Relaxed structures: V3Sb

In V3Sb, one Sb atom in 8 was replaced by Ge, In or Pb. All runs used one cell of 32 atoms, in which the atoms and the lattice relaxed.

V3Sb (Pm-3n), relaxed in r2SCAN:
{"group": "Pm-3n", "cell": {"a": 4.905}, "sites": [["Sb", "2a", 0, 0, 0], ["V", "6d", 0, 0.25, 0.5]]}

V3Sb (Pm-3n), relaxed in HSE06:
{"group": "Pm-3n", "cell": {"a": 4.875}, "sites": [["Sb", "2a", 0, 0, 0], ["V", "6d", 0, 0.25, 0.5]]}

Ge substituting for Sb in V3Sb (Pm-3n), 1 in 8, relaxed in r2SCAN:
{"group": "Im-3", "cell": {"a": 9.771}, "sites": [["Ge", "2a", 0, 0, 0], ["Sb", "6b", 0, 0, 0.5], ["Sb", "8c", 0.25, 0.25, 0.25], ["V", "24g", 0, 0.1217, 0.2443], ["V", "24g", 0, 0.3759, 0.2499]]}

Ge substituting for Sb in V3Sb (Pm-3n), 1 in 8, relaxed in PBEsol:
{"group": "Im-3", "cell": {"a": 9.704}, "sites": [["Ge", "2a", 0, 0, 0], ["Sb", "6b", 0, 0, 0.5], ["Sb", "8c", 0.25, 0.25, 0.25], ["V", "24g", 0, 0.122, 0.2444], ["V", "24g", 0, 0.3756, 0.2498]]}

Ge substituting for Sb in V3Sb (Pm-3n), 1 in 8, relaxed in HSE06:
{"group": "Im-3", "cell": {"a": 9.714}, "sites": [["Ge", "2a", 0, 0, 0], ["Sb", "6b", 0, 0, 0.5], ["Sb", "8c", 0.25, 0.25, 0.25], ["V", "24g", 0, 0.1218, 0.2445], ["V", "24g", 0, 0.376, 0.2498]]}

In substituting for Sb in V3Sb (Pm-3n), 1 in 8, relaxed in r2SCAN:
{"group": "Im-3", "cell": {"a": 9.821}, "sites": [["In", "2a", 0, 0, 0], ["Sb", "6b", 0, 0, 0.5], ["Sb", "8c", 0.25, 0.25, 0.25], ["V", "24g", 0, 0.1262, 0.2512], ["V", "24g", 0, 0.3733, 0.25]]}

In substituting for Sb in V3Sb (Pm-3n), 1 in 8, relaxed in PBEsol:
{"group": "Im-3", "cell": {"a": 9.753}, "sites": [["In", "2a", 0, 0, 0], ["Sb", "6b", 0, 0, 0.5], ["Sb", "8c", 0.25, 0.25, 0.25], ["V", "24g", 0, 0.1264, 0.2514], ["V", "24g", 0, 0.3729, 0.2498]]}

In substituting for Sb in V3Sb (Pm-3n), 1 in 8, relaxed in HSE06:
{"group": "Im-3", "cell": {"a": 9.765}, "sites": [["In", "2a", 0, 0, 0], ["Sb", "6b", 0, 0, 0.5], ["Sb", "8c", 0.25, 0.25, 0.25], ["V", "24g", 0, 0.1256, 0.2512], ["V", "24g", 0, 0.3742, 0.25]]}

Pb substituting for Sb in V3Sb (Pm-3n), 1 in 8, relaxed in r2SCAN:
{"group": "Im-3", "cell": {"a": 9.832}, "sites": [["Pb", "2a", 0, 0, 0], ["Sb", "6b", 0, 0, 0.5], ["Sb", "8c", 0.25, 0.25, 0.25], ["V", "24g", 0, 0.1274, 0.2531], ["V", "24g", 0, 0.3734, 0.2502]]}

Pb substituting for Sb in V3Sb (Pm-3n), 1 in 8, relaxed in PBEsol:
{"group": "Im-3", "cell": {"a": 9.764}, "sites": [["Pb", "2a", 0, 0, 0], ["Sb", "6b", 0, 0, 0.5], ["Sb", "8c", 0.25, 0.25, 0.25], ["V", "24g", 0, 0.1273, 0.2532], ["V", "24g", 0, 0.3733, 0.2502]]}

Pb substituting for Sb in V3Sb (Pm-3n), 1 in 8, relaxed in HSE06:
{"group": "Im-3", "cell": {"a": 9.773}, "sites": [["Pb", "2a", 0, 0, 0], ["Sb", "6b", 0, 0, 0.5], ["Sb", "8c", 0.25, 0.25, 0.25], ["V", "24g", 0, 0.1276, 0.253], ["V", "24g", 0, 0.3733, 0.2503]]}
